Relaxed structures: SrAg2Al3

In SrAg2Al3, every Al atom was replaced by Ga or Sn. Each began in the structure of SrAg2Al3, and the atoms and the lattice relaxed within its symmetry.

SrAg2Al3 (P6/mmm), relaxed in PBEsol (VASP):
{"group": "P6/mmm", "cell": {"a": 5.596, "c": 4.376}, "sites": [["Ag", "2c", "1/3", "2/3", 0], ["Al", "3g", 0, 0.5, 0.5], ["Sr", "1a", 0, 0, 0]]}

SrAg2Al3 (P6/mmm), relaxed in PBEsol+D3(BJ) (GPAW):
{"group": "P6/mmm", "cell": {"a": 5.518, "c": 4.333}, "sites": [["Ag", "2c", "1/3", "2/3", 0], ["Al", "3g", 0, 0.5, 0.5], ["Sr", "1a", 0, 0, 0]]}

SrAg2Al3 (P6/mmm), relaxed in TPSS (VASP):
{"group": "P6/mmm", "cell": {"a": 5.616, "c": 4.424}, "sites": [["Ag", "2c", "1/3", "2/3", 0], ["Al", "3g", 0, 0.5, 0.5], ["Sr", "1a", 0, 0, 0]]}

SrAg2Al3 (P6/mmm), relaxed in MS0 (VASP):
{"group": "P6/mmm", "cell": {"a": 5.646, "c": 4.371}, "sites": [["Ag", "2c", "1/3", "2/3", 0], ["Al", "3g", 0, 0.5, 0.5], ["Sr", "1a", 0, 0, 0]]}

SrAg2Ga3 (P6/mmm), relaxed in PBEsol (VASP):
{"group": "P6/mmm", "cell": {"a": 5.56, "c": 4.4}, "sites": [["Ag", "2c", "1/3", "2/3", 0], ["Ga", "3g", 0, 0.5, 0.5], ["Sr", "1a", 0, 0, 0]]}

SrAg2Ga3 (P6/mmm), relaxed in PBEsol+D3(BJ) (GPAW):
{"group": "P6/mmm", "cell": {"a": 5.485, "c": 4.344}, "sites": [["Ag", "2c", "1/3", "2/3", 0], ["Ga", "3g", 0, 0.5, 0.5], ["Sr", "1a", 0, 0, 0]]}

SrAg2Ga3 (P6/mmm), relaxed in TPSS (VASP):
{"group": "P6/mmm", "cell": {"a": 5.604, "c": 4.446}, "sites": [["Ag", "2c", "1/3", "2/3", 0], ["Ga", "3g", 0, 0.5, 0.5], ["Sr", "1a", 0, 0, 0]]}

SrAg2Ga3 (P6/mmm), relaxed in MS0 (VASP):
{"group": "P6/mmm", "cell": {"a": 5.642, "c": 4.381}, "sites": [["Ag", "2c", "1/3", "2/3", 0], ["Ga", "3g", 0, 0.5, 0.5], ["Sr", "1a", 0, 0, 0]]}

SrAg2Sn3 (P6/mmm), unstable to distortion according to a learned potential, relaxed in r2SCAN (VASP):
{"group": "P6/mmm", "cell": {"a": 6.304, "c": 4.591}, "sites": [["Ag", "2c", "1/3", "2/3", 0], ["Sn", "3g", 0, 0.5, 0.5], ["Sr", "1a", 0, 0, 0]]}

SrAg2Sn3 (P6/mmm), unstable to distortion according to a learned potential, relaxed in PBEsol (VASP):
{"group": "P6/mmm", "cell": {"a": 6.264, "c": 4.524}, "sites": [["Ag", "2c", "1/3", "2/3", 0], ["Sn", "3g", 0, 0.5, 0.5], ["Sr", "1a", 0, 0, 0]]}

SrAg2Sn3 (P6/mmm), unstable to distortion according to a learned potential, relaxed in PBEsol+D3(BJ) (GPAW):
{"group": "P6/mmm", "cell": {"a": 6.14, "c": 4.481}, "sites": [["Ag", "2c", "1/3", "2/3", 0], ["Sn", "3g", 0, 0.5, 0.5], ["Sr", "1a", 0, 0, 0]]}

SrAg2Sn3 (P6/mmm), unstable to distortion according to a learned potential, relaxed in TPSS (VASP):
{"group": "P6/mmm", "cell": {"a": 6.314, "c": 4.585}, "sites": [["Ag", "2c", "1/3", "2/3", 0], ["Sn", "3g", 0, 0.5, 0.5], ["Sr", "1a", 0, 0, 0]]}

SrAg2Sn3 (P6/mmm), unstable to distortion according to a learned potential, relaxed in MS0 (VASP):
{"group": "P6/mmm", "cell": {"a": 6.299, "c": 4.511}, "sites": [["Ag", "2c", "1/3", "2/3", 0], ["Sn", "3g", 0, 0.5, 0.5], ["Sr", "1a", 0, 0, 0]]}

SrAg2Sn3 (P6/mmm), held on the lattice of SrAg2Al3, relaxed in r2SCAN (VASP):
{"group": "P6/mmm", "cell": {"a": 5.625, "c": 4.414}, "sites": [["Ag", "2c", "1/3", "2/3", 0], ["Sn", "3g", 0, 0.5, 0.5], ["Sr", "1a", 0, 0, 0]]}

SrAg2Sn3 (P6/mmm), held on the lattice of SrAg2Al3, relaxed in PBEsol (VASP):
{"group": "P6/mmm", "cell": {"a": 5.596, "c": 4.376}, "sites": [["Ag", "2c", "1/3", "2/3", 0], ["Sn", "3g", 0, 0.5, 0.5], ["Sr", "1a", 0, 0, 0]]}

SrAg2Sn3 (P6/mmm), held on the lattice of SrAg2Al3, relaxed in PBEsol+D3(BJ) (GPAW):
{"group": "P6/mmm", "cell": {"a": 5.518, "c": 4.333}, "sites": [["Ag", "2c", "1/3", "2/3", 0], ["Sn", "3g", 0, 0.5, 0.5], ["Sr", "1a", 0, 0, 0]]}

SrAg2Sn3 (P6/mmm), held on the lattice of SrAg2Al3, relaxed in TPSS (VASP):
{"group": "P6/mmm", "cell": {"a": 5.616, "c": 4.424}, "sites": [["Ag", "2c", "1/3", "2/3", 0], ["Sn", "3g", 0, 0.5, 0.5], ["Sr", "1a", 0, 0, 0]]}

SrAg2Sn3 (P6/mmm), held on the lattice of SrAg2Al3, relaxed in MS0 (VASP):
{"group": "P6/mmm", "cell": {"a": 5.646, "c": 4.371}, "sites": [["Ag", "2c", "1/3", "2/3", 0], ["Sn", "3g", 0, 0.5, 0.5], ["Sr", "1a", 0, 0, 0]]}
